Relaxed structures: Ni6GeSi

Biaxial strain was applied to Ni6GeSi in the (001) plane. Positive strain is tensile. The atoms and the rest of the lattice relaxed, so that the only stress is the imposed one.

Ni6GeSi (P4/mmm), -1% biaxial strain in the (001) plane, relaxed in PBE (Quantum ESPRESSO):
{"group": "P4/mmm", "cell": {"a": 3.506, "c": 7.157}, "sites": [["Ge", "1a", 0, 0, 0], ["Ni", "1c", 0.5, 0.5, 0], ["Ni", "1d", 0.5, 0.5, 0.5], ["Ni", "4i", 0, 0.5, 0.2568], ["Si", "1b", 0, 0, 0.5]]}

Ni6GeSi (P4/mmm), -2% biaxial strain in the (001) plane, relaxed in PBE (Quantum ESPRESSO):
{"group": "P4/mmm", "cell": {"a": 3.471, "c": 7.23}, "sites": [["Ge", "1a", 0, 0, 0], ["Ni", "1c", 0.5, 0.5, 0], ["Ni", "1d", 0.5, 0.5, 0.5], ["Ni", "4i", 0, 0.5, 0.2568], ["Si", "1b", 0, 0, 0.5]]}

Ni6GeSi (P4/mmm), -3% biaxial strain in the (001) plane, relaxed in PBE (Quantum ESPRESSO):
{"group": "P4/mmm", "cell": {"a": 3.435, "c": 7.299}, "sites": [["Ge", "1a", 0, 0, 0], ["Ni", "1c", 0.5, 0.5, 0], ["Ni", "1d", 0.5, 0.5, 0.5], ["Ni", "4i", 0, 0.5, 0.2566], ["Si", "1b", 0, 0, 0.5]]}

Ni6GeSi (P4/mmm), -3% biaxial strain in the (001) plane, other dimensions held, relaxed in PBE (Quantum ESPRESSO):
{"group": "P4/mmm", "cell": {"a": 3.435, "c": 7.084}, "sites": [["Ge", "1a", 0, 0, 0], ["Ni", "1c", 0.5, 0.5, 0], ["Ni", "1d", 0.5, 0.5, 0.5], ["Ni", "4i", 0, 0.5, 0.2563], ["Si", "1b", 0, 0, 0.5]]}
